Computed properties of ZrTa2HfN2 (P4mm)

ZrTa2HfN2 was modelled from ZrTa2MoN2 (P4mm; itself made from TaMoN by substitution) by replacing Mo by Hf.

How was it computed?
PBEsol: plane-wave DFT, gave the structure
PET-OMAD-S: machine-learned potential, relaxed for itself
r2SCAN: meta-GGA DFT, relaxed for itself

Computing times, on virtual CPUs of a shared Intel Xeon (Granite Rapids) server
Method | k-points | One run
PBEsol | 12×12×5 | 68 s on 1 CPU
r2SCAN | 12×12×5 | 79 s on 1 CPU
PET-OMAD-S | n/a | under 1 s on 1 CPU
One run is the wall time to compute the 6-atom cell from scratch, at fixed geometry with those k-points, plus any analysis of its bands, orbitals and charges, which differs between methods.

The density of states is a broadened average over interpolated bands, and can be 20% or more from the value at the Fermi level itself.

Where are the atoms?
The crystal is tetragonal (P4mm). Its primitive cell in extended XYZ format, in Å:
6
Lattice="3.0874 0 0 0 3.0874 0 0 0 9.0015" pbc="T T T"
N 0 0 3.333
N 1.544 1.544 5.659
Zr 1.544 1.544 7.905
Hf 0 0 1.131
Ta 0 0 5.498
Ta 1.544 1.544 3.478

What is known of its stability?
At 0 K, PBEsol finds no imaginary vibration at the zone centre.

What does the calculation predict?
Property | Method and value
Formation energy (eV/atom) | PBEsol gives −0.861, PET-OMAD-S gives −0.917, r2SCAN gives −0.813
Volume per atom (Å³) | PBEsol gives 14.30, PET-OMAD-S gives 14.32, r2SCAN gives 14.60
Bulk modulus (GPa) | PBEsol gives 215, PET-OMAD-S gives 170
Density of states at E_F (states/eV per atom) | PBEsol gives 0.54, r2SCAN gives 0.47
Shear modulus (GPa) | PBEsol gives 81, PET-OMAD-S gives 69
Highest phonon at Γ (cm⁻¹) | PBEsol gives 527, PET-OMAD-S gives 499

It has no band gap in PBEsol, and the states at the Fermi level are mainly Ta d, Zr d and Hf d.